Relaxed structures: Nb5Si3

In Nb5Si3, one Si atom in 12 was replaced by In, Pb or Bi. All runs used one cell of 32 atoms, in which the atoms and the lattice relaxed.

In substituting for Si in Nb5Si3 (P63/mcm), 1 in 12, relaxed in r2SCAN:
{"group": "Amm2", "cell": {"a": 10.549, "b": 13.321, "c": 7.523}, "sites": [["In", "2b", 0.5, 0, 0.6105], ["Nb", "2a", 0, 0, 0.2161], ["Nb", "2b", 0.5, 0, 0.226], ["Nb", "4c", 0.2271, 0, 0.766], ["Nb", "4d", 0, 0.1256, 0.8656], ["Nb", "4e", 0.5, 0.1283, 0.8959], ["Nb", "8f", 0.1248, 0.1667, 0.4954], ["Nb", "8f", 0.2566, 0.1278, 0.1286], ["Nb", "8f", 0.3721, 0.1709, 0.5009], ["Si", "2a", 0, 0, 0.59], ["Si", "4c", 0.2526, 0, 0.3959], ["Si", "4d", 0, 0.1966, 0.1904], ["Si", "4e", 0.5, 0.2006, 0.2078], ["Si", "8f", 0.2497, 0.1948, 0.8037]]}

In substituting for Si in Nb5Si3 (P63/mcm), 1 in 12, relaxed in PBEsol:
{"group": "Amm2", "cell": {"a": 10.482, "b": 13.225, "c": 7.486}, "sites": [["In", "2b", 0.5, 0, 0.61], ["Nb", "2a", 0, 0, 0.2201], ["Nb", "2b", 0.5, 0, 0.2276], ["Nb", "4c", 0.2282, 0, 0.7661], ["Nb", "4d", 0, 0.1257, 0.8665], ["Nb", "4e", 0.5, 0.1284, 0.8946], ["Nb", "8f", 0.1247, 0.1666, 0.4957], ["Nb", "8f", 0.2562, 0.1272, 0.1276], ["Nb", "8f", 0.3722, 0.171, 0.5006], ["Si", "2a", 0, 0, 0.5917], ["Si", "4c", 0.2524, 0, 0.3958], ["Si", "4d", 0, 0.1966, 0.191], ["Si", "4e", 0.5, 0.2002, 0.2069], ["Si", "8f", 0.2494, 0.1951, 0.8033]]}

Pb substituting for Si in Nb5Si3 (P63/mcm), 1 in 12, relaxed in r2SCAN:
{"group": "Amm2", "cell": {"a": 10.572, "b": 13.335, "c": 7.533}, "sites": [["Nb", "2a", 0, 0, 0.2167], ["Nb", "2b", 0.5, 0, 0.2271], ["Nb", "4c", 0.2245, 0, 0.7664], ["Nb", "4d", 0, 0.1254, 0.8646], ["Nb", "4e", 0.5, 0.1292, 0.8985], ["Nb", "8f", 0.1245, 0.1671, 0.4952], ["Nb", "8f", 0.2573, 0.1279, 0.1287], ["Nb", "8f", 0.3712, 0.1711, 0.5], ["Pb", "2b", 0.5, 0, 0.6142], ["Si", "2a", 0, 0, 0.5885], ["Si", "4c", 0.248, 0, 0.3936], ["Si", "4d", 0, 0.1963, 0.19], ["Si", "4e", 0.5, 0.2014, 0.2088], ["Si", "8f", 0.2495, 0.1947, 0.8037]]}

Pb substituting for Si in Nb5Si3 (P63/mcm), 1 in 12, relaxed in PBEsol:
{"group": "Amm2", "cell": {"a": 10.507, "b": 13.241, "c": 7.495}, "sites": [["Nb", "2a", 0, 0, 0.22], ["Nb", "2b", 0.5, 0, 0.2283], ["Nb", "4c", 0.2258, 0, 0.7666], ["Nb", "4d", 0, 0.1255, 0.8656], ["Nb", "4e", 0.5, 0.1294, 0.897], ["Nb", "8f", 0.1244, 0.1669, 0.4955], ["Nb", "8f", 0.2568, 0.1272, 0.1277], ["Nb", "8f", 0.3713, 0.1714, 0.4997], ["Pb", "2b", 0.5, 0, 0.6131], ["Si", "2a", 0, 0, 0.5904], ["Si", "4c", 0.2482, 0, 0.3939], ["Si", "4d", 0, 0.1964, 0.1907], ["Si", "4e", 0.5, 0.2008, 0.2078], ["Si", "8f", 0.249, 0.195, 0.8032]]}

Bi substituting for Si in Nb5Si3 (P63/mcm), 1 in 12, relaxed in r2SCAN:
{"group": "Amm2", "cell": {"a": 10.583, "b": 13.337, "c": 7.533}, "sites": [["Bi", "2b", 0.5, 0, 0.6123], ["Nb", "2a", 0, 0, 0.2224], ["Nb", "2b", 0.5, 0, 0.2181], ["Nb", "4c", 0.2251, 0, 0.7647], ["Nb", "4d", 0, 0.1254, 0.8648], ["Nb", "4e", 0.5, 0.1282, 0.8993], ["Nb", "8f", 0.1243, 0.1675, 0.4961], ["Nb", "8f", 0.2577, 0.1285, 0.1299], ["Nb", "8f", 0.3706, 0.1709, 0.499], ["Si", "2a", 0, 0, 0.589], ["Si", "4c", 0.2438, 0, 0.3928], ["Si", "4d", 0, 0.196, 0.1907], ["Si", "4e", 0.5, 0.2024, 0.2085], ["Si", "8f", 0.249, 0.1944, 0.8041]]}

Bi substituting for Si in Nb5Si3 (P63/mcm), 1 in 12, relaxed in PBEsol:
{"group": "Amm2", "cell": {"a": 10.519, "b": 13.234, "c": 7.5}, "sites": [["Bi", "2b", 0.5, 0, 0.6114], ["Nb", "2a", 0, 0, 0.2263], ["Nb", "2b", 0.5, 0, 0.2222], ["Nb", "4c", 0.2268, 0, 0.7636], ["Nb", "4d", 0, 0.1253, 0.8658], ["Nb", "4e", 0.5, 0.1285, 0.8974], ["Nb", "8f", 0.1242, 0.1673, 0.4964], ["Nb", "8f", 0.2566, 0.1277, 0.1288], ["Nb", "8f", 0.3708, 0.1714, 0.499], ["Si", "2a", 0, 0, 0.5911], ["Si", "4c", 0.2447, 0, 0.393], ["Si", "4d", 0, 0.196, 0.1913], ["Si", "4e", 0.5, 0.2013, 0.2075], ["Si", "8f", 0.2486, 0.1947, 0.8037]]}
